Mg2GdAu (I4/mmm)

This crystal was built from Mg2GdAg (Fm-3m) by replacing Ag by Au.

How was it computed?
VASP relaxed the cell in PBEsol, with PBE PAW potentials (Mg, Gd, Au), a 520 eV cutoff, Gaussian smearing of 0.1 eV. A copy was also relaxed with the hybrid HSE06 (our DFT code).

Computing times, on virtual CPUs of a shared AMD EPYC server
Method | k-points | One run
PBEsol (VASP) | 7×7×5 | not given
TASK (VASP) | 7×7×5 | not given
r2SCAN (our DFT code) | 7×7×5 | 55 s on 1 CPU
HSEsol (our DFT code) | 6×6×4 | 47 s on 8 CPUs
HSE06 (our DFT code) | 6×6×4 | 55 s on 8 CPUs
One run is the wall time to compute the 8-atom cell from scratch, at fixed geometry with those k-points, plus any analysis of its bands, orbitals and charges, which differs between methods.

To within 0.02 Å, the relaxed crystal has the higher symmetry Fm-3m. A machine-learned potential finds that this structure, once disturbed, distorts and gains at least 11 meV per atom. In a test of crystals so near a higher symmetry, about one in twenty had stopped over 1 meV per atom short of its minimum. PBEsol: Without U the 4f levels lie too near the Fermi level. HSE06: An open 4f shell can settle in one of several states, which need not be the lowest. HSE06 tends to make a metal's bands too wide and its moments too large, so a GGA is often nearer to measurement. The density of states is a broadened average over interpolated bands, and can be 20% or more from the value at the Fermi level itself. Bulk Mg2GdAu was computed with one antiparallel order, which can lower its symmetry. At its relaxed geometry under PBEsol, the parallel order ends about 15 meV per magnetic atom higher, and no other order was tried.

Where are the atoms?
The crystal is tetragonal (I4/mmm). Its 8-atom cell in extended XYZ format, in Å:
8
Lattice="0 3.4345 3.4345 0 -3.4345 3.4345 6.8862 0 0" pbc="T T T"
Mg 1.722 1.717 1.717
Mg 5.165 1.717 1.717
Mg 5.165 -1.717 1.717
Mg 1.722 -1.717 1.717
Au 3.443 0 0
Au 0 0 3.435
Gd 0 0 0
Gd 3.443 0 3.435

What does the calculation predict?
Formation energy (eV/atom): PBEsol gives −0.324, HSE06 gives −0.306
Volume per atom (Å³): PBEsol gives 20.31, HSE06 gives 21.02
Bulk modulus (GPa): HSE06 gives 62
Density of states within 0.4 eV of E_F (states/eV per atom): PBEsol gives 1.27, HSE06 gives 0.29

It has no band gap in PBEsol. It has none in HSEsol or HSE06 either.

What is known of its stability?
At 0 K, PBEsol in our DFT code finds it unstable, with imaginary vibration at the zone centre (down to 49i cm⁻¹).